Relaxed structures: YLuAl2O6

In YLuAl2O6, every Lu atom was replaced by Sc, Ti or Bi. Each began in the structure of YLuAl2O6, and the atoms and the lattice relaxed within its symmetry.

YTiAl2O6 (I-42m), held on the lattice of YLuAl2O6, spin-polarized, relaxed in PBE (VASP):
{"group": "I-42m", "cell": {"a": 5.224, "c": 7.425}, "sites": [["Al", "4d", 0, 0.5, 0.25], ["O", "4c", 0, 0.5, 0], ["O", "8i", 0.1735, 0.1735, 0.7677], ["Ti", "2a", 0, 0, 0], ["Y", "2b", 0, 0, 0.5]]}
